Relaxed structures: Hf2MoFe3

One point defect at a time was put into Hf2MoFe3: Mo-on-Fe antisite; Hf-on-Fe antisite; Mo vacancy. The perfect cell has 24 atoms. Its lattice was held, and the atoms relaxed.

Hf2MoFe3 (R-3m), spin-polarized, not the ground state, relaxed in r2SCAN:
{"group": "R-3m", "cell": {"a": 5.047, "c": 12.547}, "sites": [["Fe", "9d", 0, 0.5, 0.5], ["Hf", "6c", 0, 0, 0.3746], ["Mo", "3a", 0, 0, 0]]}

A neutral Mo-on-Fe antisite in Hf2MoFe3 (R-3m), 24-atom cell, spin-polarized, not the ground state, relaxed in r2SCAN:
{"group": "C2/m", "cell": {"a": 10.195, "b": 10.094, "c": 7.173, "beta": 90.8}, "sites": [["Fe", "2b", 0, 0.5, 0], ["Fe", "4f", 0.25, 0.25, 0.5], ["Fe", "8j", 0.1241, 0.3752, 0.251], ["Fe", "8j", 0.1279, 0.1264, 0.2564], ["Hf", "4i", 0.1238, 0.5, 0.6257], ["Hf", "4i", 0.1276, 0, 0.6205], ["Hf", "8j", 0.126, 0.252, 0.8729], ["Mo", "2a", 0, 0, 0], ["Mo", "4h", 0, 0.2501, 0.5], ["Mo", "4i", 0.2496, 0, 0.9961]]}

A neutral Mo-on-Fe antisite in Hf2MoFe3 (R-3m), 24-atom cell, spin-polarized, not the ground state, relaxed in PBEsol:
{"group": "C2/m", "cell": {"a": 9.705, "b": 10.088, "c": 6.999, "beta": 93.19}, "sites": [["Fe", "2b", 0, 0.5, 0], ["Fe", "4f", 0.25, 0.25, 0.5], ["Fe", "8j", 0.1234, 0.3743, 0.7481], ["Fe", "8j", 0.1277, 0.1264, 0.7455], ["Hf", "4i", 0.1223, 0.5, 0.3742], ["Hf", "4i", 0.1281, 0, 0.3807], ["Hf", "8j", 0.1273, 0.2518, 0.1281], ["Mo", "2a", 0, 0, 0], ["Mo", "4h", 0, 0.2501, 0.5], ["Mo", "4i", 0.2437, 0.5, 0.9976]]}

A neutral Hf-on-Fe antisite in Hf2MoFe3 (R-3m), 24-atom cell, spin-polarized, not the ground state, relaxed in r2SCAN:
{"group": "C2/m", "cell": {"a": 10.195, "b": 10.094, "c": 7.173, "beta": 90.8}, "sites": [["Fe", "2b", 0, 0.5, 0], ["Fe", "4f", 0.25, 0.25, 0.5], ["Fe", "8j", 0.1225, 0.3747, 0.2522], ["Fe", "8j", 0.1298, 0.1278, 0.2584], ["Hf", "2a", 0, 0, 0], ["Hf", "4i", 0.1225, 0.5, 0.6248], ["Hf", "4i", 0.1311, 0, 0.6164], ["Hf", "8j", 0.1283, 0.2542, 0.8712], ["Mo", "4h", 0, 0.2486, 0.5], ["Mo", "4i", 0.2438, 0.5, 0.0037]]}

A neutral Hf-on-Fe antisite in Hf2MoFe3 (R-3m), 24-atom cell, spin-polarized, not the ground state, relaxed in PBEsol:
{"group": "C2/m", "cell": {"a": 9.705, "b": 10.088, "c": 6.999, "beta": 93.19}, "sites": [["Fe", "2b", 0, 0.5, 0], ["Fe", "4f", 0.25, 0.25, 0.5], ["Fe", "8j", 0.1228, 0.3741, 0.7467], ["Fe", "8j", 0.1293, 0.1273, 0.7446], ["Hf", "2a", 0, 0, 0], ["Hf", "4i", 0.1207, 0.5, 0.3753], ["Hf", "4i", 0.1309, 0, 0.3862], ["Hf", "8j", 0.129, 0.2539, 0.1301], ["Mo", "4h", 0, 0.2494, 0.5], ["Mo", "4i", 0.2377, 0.5, 0.9974]]}

A neutral Mo vacancy in Hf2MoFe3 (R-3m), 24-atom cell, spin-polarized, not the ground state, relaxed in r2SCAN:
{"group": "R-3m", "cell": {"a": 10.094, "c": 12.547}, "sites": [["Fe", "18g", 0, 0.2519, 0.5], ["Fe", "18h", 0.081, 0.1619, 0.1621], ["Hf", "6c", 0, 0, 0.3739], ["Hf", "18h", 0.0009, 0.5005, 0.3751], ["Mo", "9e", 0, 0.5, 0]]}

A neutral Mo vacancy in Hf2MoFe3 (R-3m), 24-atom cell, spin-polarized, not the ground state, relaxed in PBEsol:
{"group": "R-3m", "cell": {"a": 10.088, "c": 11.645}, "sites": [["Fe", "18g", 0, 0.2524, 0.5], ["Fe", "18h", 0.0793, 0.1586, 0.163], ["Hf", "6c", 0, 0, 0.3734], ["Hf", "18h", 0.0049, 0.5025, 0.6262], ["Mo", "9e", 0, 0.5, 0]]}
